Relaxed structures: YPt2Pd

In YPt2Pd, every Pd atom was replaced by Cu or Zn. Each began in the structure of YPt2Pd, and the atoms and the lattice relaxed within its symmetry.

YPt2Pd (P4/mmm), relaxed in N12 (VASP):
{"group": "P4/mmm", "cell": {"a": 4.045, "c": 4.14}, "sites": [["Pd", "1c", 0.5, 0.5, 0], ["Pt", "2e", 0, 0.5, 0.5], ["Y", "1a", 0, 0, 0]]}

YPt2Pd (P4/mmm), relaxed in LDA (Quantum ESPRESSO):
{"group": "P4/mmm", "cell": {"a": 3.999, "c": 4.078}, "sites": [["Pd", "1c", 0.5, 0.5, 0], ["Pt", "2e", 0, 0.5, 0.5], ["Y", "1a", 0, 0, 0]]}

YPt2Pd (P4/mmm), relaxed in MS2 (GPAW):
{"group": "P4/mmm", "cell": {"a": 4.043, "c": 4.119}, "sites": [["Pd", "1c", 0.5, 0.5, 0], ["Pt", "2e", 0, 0.5, 0.5], ["Y", "1a", 0, 0, 0]]}

YPt2Pd (P4/mmm), relaxed in HISS (our DFT code):
{"group": "P4/mmm", "cell": {"a": 4.034, "c": 4.19}, "sites": [["Pd", "1c", 0.5, 0.5, 0], ["Pt", "2e", 0, 0.5, 0.5], ["Y", "1a", 0, 0, 0]]}

YPt2Pd (P4/mmm), relaxed in AM05 (SIESTA):
{"group": "P4/mmm", "cell": {"a": 4.028, "c": 4.112}, "sites": [["Pd", "1c", 0.5, 0.5, 0], ["Pt", "2e", 0, 0.5, 0.5], ["Y", "1a", 0, 0, 0]]}

YPt2Cu (P4/mmm), relaxed in N12 (VASP):
{"group": "P4/mmm", "cell": {"a": 4.115, "c": 3.889}, "sites": [["Cu", "1c", 0.5, 0.5, 0], ["Pt", "2e", 0, 0.5, 0.5], ["Y", "1a", 0, 0, 0]]}

YPt2Cu (P4/mmm), relaxed in LDA (Quantum ESPRESSO):
{"group": "P4/mmm", "cell": {"a": 4.048, "c": 3.858}, "sites": [["Cu", "1c", 0.5, 0.5, 0], ["Pt", "2e", 0, 0.5, 0.5], ["Y", "1a", 0, 0, 0]]}

YPt2Cu (P4/mmm), relaxed in MS2 (GPAW):
{"group": "P4/mmm", "cell": {"a": 4.088, "c": 3.915}, "sites": [["Cu", "1c", 0.5, 0.5, 0], ["Pt", "2e", 0, 0.5, 0.5], ["Y", "1a", 0, 0, 0]]}

YPt2Cu (P4/mmm), relaxed in HISS (our DFT code):
{"group": "P4/mmm", "cell": {"a": 4.12, "c": 3.922}, "sites": [["Cu", "1c", 0.5, 0.5, 0], ["Pt", "2e", 0, 0.5, 0.5], ["Y", "1a", 0, 0, 0]]}

YPt2Cu (P4/mmm), relaxed in AM05 (SIESTA):
{"group": "P4/mmm", "cell": {"a": 4.084, "c": 3.873}, "sites": [["Cu", "1c", 0.5, 0.5, 0], ["Pt", "2e", 0, 0.5, 0.5], ["Y", "1a", 0, 0, 0]]}

YPt2Zn (P4/mmm), relaxed in PBEsol (our DFT code):
{"group": "P4/mmm", "cell": {"a": 4.182, "c": 3.903}, "sites": [["Pt", "2e", 0, 0.5, 0.5], ["Y", "1a", 0, 0, 0], ["Zn", "1c", 0.5, 0.5, 0]]}

YPt2Zn (P4/mmm), relaxed in N12 (VASP):
{"group": "P4/mmm", "cell": {"a": 4.207, "c": 3.895}, "sites": [["Pt", "2e", 0, 0.5, 0.5], ["Y", "1a", 0, 0, 0], ["Zn", "1c", 0.5, 0.5, 0]]}

YPt2Zn (P4/mmm), relaxed in LDA (Quantum ESPRESSO):
{"group": "P4/mmm", "cell": {"a": 4.138, "c": 3.868}, "sites": [["Pt", "2e", 0, 0.5, 0.5], ["Y", "1a", 0, 0, 0], ["Zn", "1c", 0.5, 0.5, 0]]}

YPt2Zn (P4/mmm), relaxed in MS2 (GPAW):
{"group": "P4/mmm", "cell": {"a": 4.181, "c": 3.919}, "sites": [["Pt", "2e", 0, 0.5, 0.5], ["Y", "1a", 0, 0, 0], ["Zn", "1c", 0.5, 0.5, 0]]}

YPt2Zn (P4/mmm), relaxed in HSE06 (our DFT code):
{"group": "P4/mmm", "cell": {"a": 4.243, "c": 3.894}, "sites": [["Pt", "2e", 0, 0.5, 0.5], ["Y", "1a", 0, 0, 0], ["Zn", "1c", 0.5, 0.5, 0]]}

YPt2Zn (P4/mmm), relaxed in HISS (our DFT code):
{"group": "P4/mmm", "cell": {"a": 4.233, "c": 3.889}, "sites": [["Pt", "2e", 0, 0.5, 0.5], ["Y", "1a", 0, 0, 0], ["Zn", "1c", 0.5, 0.5, 0]]}

YPt2Zn (P4/mmm), relaxed in AM05 (SIESTA):
{"group": "P4/mmm", "cell": {"a": 4.177, "c": 3.867}, "sites": [["Pt", "2e", 0, 0.5, 0.5], ["Y", "1a", 0, 0, 0], ["Zn", "1c", 0.5, 0.5, 0]]}

YPt2Cu (P4/mmm), held on the lattice of YPt2Pd, relaxed in r2SCAN (our DFT code):
{"group": "P4/mmm", "cell": {"a": 4.065, "c": 4.16}, "sites": [["Cu", "1c", 0.5, 0.5, 0], ["Pt", "2e", 0, 0.5, 0.5], ["Y", "1a", 0, 0, 0]]}

YPt2Cu (P4/mmm), held on the lattice of YPt2Pd, relaxed in PBEsol (our DFT code):
{"group": "P4/mmm", "cell": {"a": 4.034, "c": 4.115}, "sites": [["Cu", "1c", 0.5, 0.5, 0], ["Pt", "2e", 0, 0.5, 0.5], ["Y", "1a", 0, 0, 0]]}

YPt2Cu (P4/mmm), held on the lattice of YPt2Pd, relaxed in N12 (VASP):
{"group": "P4/mmm", "cell": {"a": 4.045, "c": 4.14}, "sites": [["Cu", "1c", 0.5, 0.5, 0], ["Pt", "2e", 0, 0.5, 0.5], ["Y", "1a", 0, 0, 0]]}

YPt2Cu (P4/mmm), held on the lattice of YPt2Pd, relaxed in LDA (Quantum ESPRESSO):
{"group": "P4/mmm", "cell": {"a": 3.999, "c": 4.078}, "sites": [["Cu", "1c", 0.5, 0.5, 0], ["Pt", "2e", 0, 0.5, 0.5], ["Y", "1a", 0, 0, 0]]}

YPt2Cu (P4/mmm), held on the lattice of YPt2Pd, relaxed in MS2 (GPAW):
{"group": "P4/mmm", "cell": {"a": 4.043, "c": 4.119}, "sites": [["Cu", "1c", 0.5, 0.5, 0], ["Pt", "2e", 0, 0.5, 0.5], ["Y", "1a", 0, 0, 0]]}

YPt2Cu (P4/mmm), held on the lattice of YPt2Pd, relaxed in HSE06 (our DFT code):
{"group": "P4/mmm", "cell": {"a": 4.043, "c": 4.186}, "sites": [["Cu", "1c", 0.5, 0.5, 0], ["Pt", "2e", 0, 0.5, 0.5], ["Y", "1a", 0, 0, 0]]}

YPt2Cu (P4/mmm), held on the lattice of YPt2Pd, relaxed in HISS (our DFT code):
{"group": "P4/mmm", "cell": {"a": 4.034, "c": 4.189}, "sites": [["Cu", "1c", 0.5, 0.5, 0], ["Pt", "2e", 0, 0.5, 0.5], ["Y", "1a", 0, 0, 0]]}

YPt2Cu (P4/mmm), held on the lattice of YPt2Pd, relaxed in AM05 (SIESTA):
{"group": "P4/mmm", "cell": {"a": 4.028, "c": 4.112}, "sites": [["Cu", "1c", 0.5, 0.5, 0], ["Pt", "2e", 0, 0.5, 0.5], ["Y", "1a", 0, 0, 0]]}
